Relaxed structures: SOCl2

Hydrostatic pressure was applied to SOCl2. The atoms and the lattice relaxed at each pressure.

SOCl2 (P21/c), relaxed in HSE06+D3 (VASP):
{"group": "P2_1/c", "cell": {"a": 9.087, "b": 5.944, "c": 7.863, "beta": 99.74}, "sites": [["Cl", "4e", 0.2464, 0.7076, 0.9077], ["Cl", "4e", 0.371, 0.2101, 0.2469], ["O", "4e", 0.0958, 0.2124, 0.371], ["S", "4e", 0.1669, 0.0695, 0.2631]]}

SOCl2 (P21/c), relaxed in rev-vdW-DF2 (VASP):
{"group": "P2_1/c", "cell": {"a": 8.728, "b": 5.751, "c": 7.455, "beta": 99.67}, "sites": [["Cl", "4e", 0.2552, 0.7327, 0.9157], ["Cl", "4e", 0.3769, 0.2131, 0.2342], ["O", "4e", 0.0888, 0.2075, 0.3802], ["S", "4e", 0.1623, 0.0599, 0.2608]]}

SOCl2 (P21/c), relaxed in r2SCAN+D3(BJ) (VASP):
{"group": "P2_1/c", "cell": {"a": 8.72, "b": 5.754, "c": 7.467, "beta": 100.22}, "sites": [["Cl", "4e", 0.2526, 0.7312, 0.9103], ["Cl", "4e", 0.3756, 0.2078, 0.2337], ["O", "4e", 0.0914, 0.2058, 0.3763], ["S", "4e", 0.1628, 0.0589, 0.258]]}

SOCl2 (P21/c), at 1 GPa, relaxed in HSE06+D3 (VASP):
{"group": "P2_1/c", "cell": {"a": 8.69, "b": 5.731, "c": 7.474, "beta": 100.0}, "sites": [["Cl", "4e", 0.2537, 0.7235, 0.912], ["Cl", "4e", 0.3757, 0.2139, 0.2449], ["O", "4e", 0.0893, 0.2055, 0.3763], ["S", "4e", 0.1648, 0.0615, 0.2613]]}

SOCl2 (P21/c), at 1 GPa, relaxed in rev-vdW-DF2 (VASP):
{"group": "P2_1/c", "cell": {"a": 8.491, "b": 5.616, "c": 7.225, "beta": 99.99}, "sites": [["Cl", "4e", 0.2587, 0.742, 0.9189], ["Cl", "4e", 0.3795, 0.2166, 0.2352], ["O", "4e", 0.0846, 0.2051, 0.3866], ["S", "4e", 0.16, 0.0572, 0.2614]]}

SOCl2 (P21/c), at 1 GPa, relaxed in r2SCAN+D3(BJ) (VASP):
{"group": "P2_1/c", "cell": {"a": 8.48, "b": 5.628, "c": 7.241, "beta": 100.39}, "sites": [["Cl", "4e", 0.2561, 0.7402, 0.9136], ["Cl", "4e", 0.3785, 0.2119, 0.236], ["O", "4e", 0.0873, 0.2027, 0.384], ["S", "4e", 0.1608, 0.0565, 0.2597]]}

SOCl2 (P21/c), at 2 GPa, relaxed in HSE06+D3 (VASP):
{"group": "P2_1/c", "cell": {"a": 8.491, "b": 5.612, "c": 7.263, "beta": 100.32}, "sites": [["Cl", "4e", 0.2573, 0.7321, 0.9135], ["Cl", "4e", 0.3778, 0.2156, 0.243], ["O", "4e", 0.0865, 0.203, 0.3802], ["S", "4e", 0.1631, 0.0582, 0.2601]]}

SOCl2 (P21/c), at 2 GPa, relaxed in rev-vdW-DF2 (VASP):
{"group": "P2_1/c", "cell": {"a": 8.347, "b": 5.531, "c": 7.076, "beta": 100.2}, "sites": [["Cl", "4e", 0.2606, 0.7475, 0.9205], ["Cl", "4e", 0.3813, 0.2185, 0.235], ["O", "4e", 0.0821, 0.2041, 0.39], ["S", "4e", 0.1585, 0.0559, 0.2609]]}

SOCl2 (P21/c), at 2 GPa, relaxed in r2SCAN+D3(BJ) (VASP):
{"group": "P2_1/c", "cell": {"a": 8.336, "b": 5.544, "c": 7.098, "beta": 100.53}, "sites": [["Cl", "4e", 0.2579, 0.7454, 0.9154], ["Cl", "4e", 0.3801, 0.2141, 0.2362], ["O", "4e", 0.0848, 0.2018, 0.3878], ["S", "4e", 0.1594, 0.0552, 0.2598]]}

SOCl2 (P21/c), at 4 GPa, relaxed in HSE06+D3 (VASP):
{"group": "P2_1/c", "cell": {"a": 8.25, "b": 5.463, "c": 7.003, "beta": 100.77}, "sites": [["Cl", "4e", 0.261, 0.742, 0.9152], ["Cl", "4e", 0.3803, 0.2176, 0.2396], ["O", "4e", 0.0831, 0.2011, 0.3844], ["S", "4e", 0.1606, 0.0548, 0.2576]]}

SOCl2 (P21/c), at 4 GPa, relaxed in rev-vdW-DF2 (VASP):
{"group": "P2_1/c", "cell": {"a": 8.157, "b": 5.411, "c": 6.877, "beta": 100.47}, "sites": [["Cl", "4e", 0.2633, 0.7457, 0.4221], ["Cl", "4e", 0.3833, 0.2215, 0.2338], ["O", "4e", 0.0785, 0.203, 0.3941], ["S", "4e", 0.1563, 0.0542, 0.2593]]}

SOCl2 (P21/c), at 4 GPa, relaxed in r2SCAN+D3(BJ) (VASP):
{"group": "P2_1/c", "cell": {"a": 8.144, "b": 5.432, "c": 6.902, "beta": 100.77}, "sites": [["Cl", "4e", 0.2605, 0.7479, 0.4175], ["Cl", "4e", 0.3822, 0.2173, 0.2363], ["O", "4e", 0.0811, 0.2003, 0.3926], ["S", "4e", 0.1574, 0.0536, 0.2593]]}
